Relaxed structures: Hf2Ti3CN4

One point defect at a time was put into Hf2Ti3CN4: N-on-C antisite; N interstitial. The perfect cell has 40 atoms. Its lattice was held, and the atoms relaxed.

Hf2Ti3CN4 (R3m), relaxed in PBEsol (VASP):
{"group": "R3m", "cell": {"a": 3.078, "c": 37.587}, "sites": [["C", "3a", 0, 0, 0.5014], ["Hf", "3a", 0, 0, 0.402], ["Hf", "3a", 0, 0, 0.9976], ["N", "3a", 0, 0, 0.1029], ["N", "3a", 0, 0, 0.2961], ["N", "3a", 0, 0, 0.6999], ["N", "3a", 0, 0, 0.8996], ["Ti", "3a", 0, 0, 0.2], ["Ti", "3a", 0, 0, 0.5973], ["Ti", "3a", 0, 0, 0.8033]]}

A neutral N-on-C antisite in Hf2Ti3CN4 (R3m), 40-atom cell, relaxed in PBEsol (VASP):
{"group": "R3m", "cell": {"a": 6.155, "c": 37.587}, "sites": [["C", "9b", 0.0001, 0.5001, 0.9985], ["Hf", "3a", 0, 0, 0.0979], ["Hf", "3a", 0, 0, 0.5024], ["Hf", "9b", 0.0001, 0.5, 0.5025], ["Hf", "9b", 0.0005, 0.5003, 0.0979], ["N", "3a", 0, 0, 0.204], ["N", "3a", 0, 0, 0.3966], ["N", "3a", 0, 0, 0.6009], ["N", "3a", 0, 0, 0.8], ["N", "3a", 0, 0, 0.9985], ["N", "9b", 0.0004, 0.5002, 0.8001], ["N", "9b", 0.0011, 0.5005, 0.6006], ["N", "9b", 0.1667, 0.3335, 0.5373], ["N", "9b", 0.1671, 0.3341, 0.7302], ["Ti", "3a", 0, 0, 0.2998], ["Ti", "3a", 0, 0, 0.6969], ["Ti", "3a", 0, 0, 0.9029], ["Ti", "9b", 0.0022, 0.5011, 0.3001], ["Ti", "9b", 0.1674, 0.3347, 0.2361], ["Ti", "9b", 0.1679, 0.3357, 0.03]]}
